Relaxed structures: SrLa2O4

In SrLa2O4, one O atom in 16 was replaced by P, S or Se. All runs used one cell of 28 atoms, in which the atoms and the lattice relaxed.

SrLa2O4 (Fd-3m), relaxed in HSE06:
{"group": "Fd-3m", "origin": 2, "cell": {"a": 10.299}, "sites": [["La", "16d", 0, 0, 0.5], ["O", "32e", 0.0141, 0.0141, 0.7359], ["Sr", "8a", 0.125, 0.125, 0.125]]}

P substituting for O in SrLa2O4 (Fd-3m), 1 in 16, spin-polarized, relaxed in HSE06:
28
Lattice="0 5.1985 -5.1985 0.0349 5.1878 5.1878 10.4334 0.0348 0.0348" pbc="T T T"
O 1.211 4.127 -3.982
O 6.734 3.852 -3.699
La 9.199 3.955 -3.728
Sr 2.643 2.634 -2.564
O 8.994 3.848 -1.35
O 1.534 6.712 -1.395
O 6.734 1.499 -1.347
La 6.455 3.888 -1.311
La 3.916 6.486 -1.266
La 9.199 1.471 -1.244
O 1.211 1.216 -1.071
O 4.043 4.056 -1.143
O 6.291 6.275 -1.111
Sr 10.403 5.33 0.132
O 9.307 1.105 1.105
O 6.291 4.088 1.077
O 4.16 6.398 1.2
La 3.916 3.932 1.288
La 6.624 6.48 1.282
La 1.275 1.404 1.404
O 3.855 1.489 1.489
O 1.534 3.804 1.513
O 9.026 6.764 1.566
Sr 7.322 2.139 2.139
P 9.08 3.692 3.692
O 3.858 3.763 3.763
La 1.539 4.003 4.003
Sr 5.315 5.145 5.145

P substituting for O in SrLa2O4 (Fd-3m), 1 in 16, spin-polarized, relaxed in PBEsol:
28
Lattice="0 5.1655 -5.1655 0.0386 5.1569 5.1569 10.3549 0.0386 0.0386" pbc="T T T"
O 1.206 4.099 -3.957
O 6.687 3.828 -3.678
La 9.134 3.937 -3.7
Sr 2.625 2.617 -2.548
O 1.515 6.668 -1.385
O 6.687 1.487 -1.337
O 8.917 3.836 -1.33
La 6.407 3.866 -1.3
La 3.887 6.45 -1.252
La 9.134 1.466 -1.229
O 1.206 1.208 -1.066
O 4.009 4.033 -1.132
O 6.248 6.239 -1.097
Sr 10.324 5.299 0.134
O 9.247 1.11 1.11
O 6.248 4.068 1.073
O 4.137 6.362 1.196
La 3.887 3.913 1.284
La 6.585 6.446 1.28
La 1.276 1.389 1.389
O 3.834 1.481 1.481
O 1.515 3.781 1.503
O 8.969 6.728 1.563
Sr 7.268 2.128 2.128
O 3.827 3.738 3.738
P 9.004 3.679 3.679
La 1.511 3.969 3.969
Sr 5.278 5.115 5.115

P substituting for O in SrLa2O4 (Fd-3m), 1 in 16, spin-polarized, relaxed in r2SCAN:
28
Lattice="0 5.2073 -5.2073 0.0368 5.1963 5.1963 10.4541 0.0367 0.0367" pbc="T T T"
O 1.218 4.135 -3.986
O 6.751 3.871 -3.705
La 9.219 3.963 -3.735
Sr 2.648 2.64 -2.568
O 1.534 6.718 -1.394
O 6.751 1.502 -1.336
La 6.471 3.897 -1.31
O 9.01 3.861 -1.347
La 3.923 6.498 -1.266
La 9.219 1.472 -1.245
O 1.218 1.221 -1.072
O 4.05 4.062 -1.145
O 6.304 6.29 -1.108
Sr 10.424 5.338 0.13
O 9.331 1.111 1.111
O 6.304 4.099 1.083
O 4.174 6.415 1.207
La 3.923 3.941 1.291
La 6.641 6.495 1.288
La 1.28 1.405 1.405
O 3.876 1.49 1.49
O 1.534 3.813 1.511
O 9.047 6.778 1.57
Sr 7.326 2.13 2.13
P 9.094 3.692 3.692
O 3.863 3.768 3.768
La 1.535 4.006 4.006
Sr 5.32 5.154 5.154

S substituting for O in SrLa2O4 (Fd-3m), 1 in 16, relaxed in HSE06:
28
Lattice="0 5.1954 -5.1954 0.0078 5.1845 5.1845 10.4133 0.0078 0.0078" pbc="T T T"
O 1.181 4.094 -4.012
La 9.155 3.928 -3.763
O 6.695 3.804 -3.693
Sr 2.631 2.615 -2.58
O 6.695 1.502 -1.391
O 8.971 3.822 -1.373
O 1.52 6.676 -1.414
La 9.155 1.433 -1.267
La 6.452 3.887 -1.308
La 3.902 6.468 -1.29
O 4.033 4.04 -1.156
O 1.181 1.183 -1.101
O 6.29 6.285 -1.125
Sr 10.399 5.287 0.091
O 9.275 1.089 1.089
O 6.29 4.07 1.089
O 4.108 6.369 1.173
La 3.902 3.905 1.273
La 6.561 6.482 1.287
La 1.278 1.373 1.373
O 3.809 1.459 1.459
O 1.52 3.781 1.48
O 8.979 6.717 1.522
Sr 7.411 2.229 2.229
O 3.834 3.741 3.741
S 9.063 3.762 3.762
La 1.493 3.962 3.962
Sr 5.294 5.133 5.133

S substituting for O in SrLa2O4 (Fd-3m), 1 in 16, relaxed in PBEsol:
28
Lattice="0 5.1624 -5.1624 0.0082 5.1514 5.1514 10.346 0.0082 0.0082" pbc="T T T"
O 1.176 4.069 -3.985
O 6.657 3.782 -3.673
La 9.099 3.904 -3.739
Sr 2.612 2.597 -2.565
O 6.657 1.489 -1.381
O 8.907 3.804 -1.359
O 1.503 6.637 -1.402
La 9.099 1.423 -1.259
La 6.414 3.864 -1.298
La 3.877 6.428 -1.28
O 1.176 1.178 -1.093
O 4.006 4.013 -1.149
O 6.25 6.247 -1.114
Sr 10.331 5.252 0.089
O 9.219 1.085 1.085
O 6.25 4.049 1.085
O 4.083 6.329 1.167
La 3.877 3.882 1.266
La 6.52 6.444 1.282
La 1.273 1.361 1.361
O 3.787 1.448 1.448
O 1.503 3.76 1.475
O 8.924 6.673 1.51
Sr 7.358 2.208 2.208
O 3.813 3.713 3.713
S 8.997 3.737 3.737
La 1.478 3.933 3.933
Sr 5.261 5.099 5.099

S substituting for O in SrLa2O4 (Fd-3m), 1 in 16, relaxed in r2SCAN:
28
Lattice="0 5.2065 -5.2065 0.0075 5.1946 5.1946 10.4337 0.0075 0.0075" pbc="T T T"
O 1.188 4.102 -4.02
La 9.175 3.936 -3.772
O 6.711 3.823 -3.699
Sr 2.634 2.62 -2.586
O 6.711 1.507 -1.383
O 8.989 3.834 -1.372
O 1.519 6.687 -1.416
La 9.175 1.434 -1.271
La 6.468 3.898 -1.308
La 3.909 6.481 -1.292
O 4.039 4.047 -1.16
O 1.188 1.186 -1.104
O 6.302 6.302 -1.122
Sr 10.419 5.296 0.089
O 9.298 1.092 1.092
O 6.302 4.084 1.096
O 4.117 6.385 1.179
La 3.909 3.915 1.275
La 6.574 6.499 1.292
La 1.283 1.372 1.372
O 3.829 1.459 1.459
O 1.519 3.791 1.48
O 8.999 6.731 1.524
Sr 7.412 2.218 2.218
O 3.84 3.746 3.746
S 9.068 3.761 3.761
La 1.49 3.966 3.966
Sr 5.302 5.14 5.14

Se substituting for O in SrLa2O4 (Fd-3m), 1 in 16, relaxed in HSE06:
28
Lattice="0 5.2024 -5.2024 0.0186 5.1868 5.1868 10.4428 0.0185 0.0185" pbc="T T T"
O 1.193 4.124 -4.001
O 6.73 3.845 -3.684
La 9.192 3.947 -3.739
Sr 2.64 2.627 -2.576
O 6.73 1.519 -1.357
O 9.002 3.842 -1.36
O 1.546 6.696 -1.401
La 9.192 1.464 -1.255
La 6.463 3.894 -1.309
La 3.916 6.474 -1.289
O 4.045 4.046 -1.157
O 1.193 1.202 -1.079
O 6.299 6.285 -1.116
Sr 10.425 5.316 0.113
O 9.3 1.084 1.084
O 6.299 4.087 1.083
O 4.147 6.391 1.188
La 3.916 3.913 1.271
La 6.597 6.486 1.283
La 1.252 1.409 1.409
O 3.86 1.475 1.475
O 1.546 3.801 1.493
O 9.018 6.746 1.544
Sr 7.314 2.13 2.13
O 3.862 3.747 3.747
Se 9.062 3.686 3.686
La 1.548 3.997 3.997
Sr 5.339 5.116 5.116

Se substituting for O in SrLa2O4 (Fd-3m), 1 in 16, relaxed in PBEsol:
28
Lattice="0 5.1673 -5.1673 0.0206 5.1534 5.1534 10.375 0.0206 0.0206" pbc="T T T"
O 1.187 4.097 -3.97
O 6.693 3.822 -3.661
La 9.137 3.923 -3.713
Sr 2.625 2.61 -2.557
O 1.528 6.658 -1.386
O 6.693 1.506 -1.345
O 8.937 3.824 -1.343
La 6.428 3.872 -1.295
La 3.891 6.433 -1.276
La 9.137 1.454 -1.245
O 1.187 1.197 -1.07
O 4.02 4.019 -1.148
O 6.259 6.249 -1.102
Sr 10.357 5.28 0.112
O 9.245 1.081 1.081
O 6.259 4.065 1.082
O 4.124 6.351 1.183
La 3.891 3.892 1.266
La 6.559 6.45 1.283
La 1.254 1.395 1.395
O 3.833 1.462 1.462
O 1.528 3.781 1.49
O 8.96 6.7 1.533
Sr 7.262 2.108 2.108
O 3.842 3.718 3.718
Se 8.992 3.663 3.663
La 1.531 3.966 3.966
Sr 5.306 5.081 5.081

Se substituting for O in SrLa2O4 (Fd-3m), 1 in 16, relaxed in r2SCAN:
28
Lattice="0 5.2122 -5.2122 0.019 5.1965 5.1965 10.4629 0.0189 0.0189" pbc="T T T"
O 1.199 4.131 -4.007
O 6.747 3.866 -3.688
La 9.212 3.955 -3.747
Sr 2.644 2.632 -2.58
O 9.02 3.854 -1.358
O 1.544 6.706 -1.401
O 6.747 1.524 -1.346
La 9.212 1.465 -1.258
La 6.481 3.905 -1.307
La 3.923 6.486 -1.29
O 4.052 4.052 -1.16
O 1.199 1.205 -1.081
O 6.311 6.304 -1.112
Sr 10.445 5.323 0.111
O 9.324 1.087 1.087
O 6.311 4.1 1.091
O 4.157 6.407 1.195
La 3.923 3.923 1.274
La 6.611 6.503 1.291
La 1.26 1.407 1.407
O 3.88 1.474 1.474
O 1.544 3.811 1.494
O 9.038 6.759 1.547
Sr 7.316 2.118 2.118
Se 9.064 3.687 3.687
O 3.867 3.751 3.751
La 1.543 3.998 3.998
Sr 5.344 5.124 5.124
